Relaxed structures: Cd3Bi2

In Cd3Bi2, every Cd atom was replaced by Mg, Zn, Sn or Hg. Each began in the structure of Cd3Bi2, and the atoms and the lattice relaxed within its symmetry.

Mg3Bi2 (Pn-3m), unstable to distortion according to a learned potential, relaxed in PBEsol (VASP):
{"group": "Pn-3m", "origin": 2, "cell": {"a": 6.759}, "sites": [["Bi", "4b", 0, 0, 0], ["Mg", "6d", 0.25, 0.25, 0.75]]}

Sn3Bi2 (Pn-3m), unstable to distortion according to a learned potential, relaxed in PBEsol (VASP):
{"group": "Pn-3m", "origin": 2, "cell": {"a": 7.203}, "sites": [["Bi", "4b", 0, 0, 0], ["Sn", "6d", 0.25, 0.25, 0.75]]}

Hg3Bi2 (Pn-3m), unstable to distortion according to a learned potential, relaxed in PBEsol (VASP):
{"group": "Pn-3m", "origin": 2, "cell": {"a": 6.941}, "sites": [["Bi", "4b", 0, 0, 0], ["Hg", "6d", 0.25, 0.25, 0.75]]}

Sn3Bi2 (Pn-3m), held on the lattice of Cd3Bi2, relaxed in PBEsol (VASP):
{"group": "Pn-3m", "origin": 2, "cell": {"a": 6.891}, "sites": [["Bi", "4b", 0, 0, 0], ["Sn", "6d", 0.25, 0.25, 0.75]]}
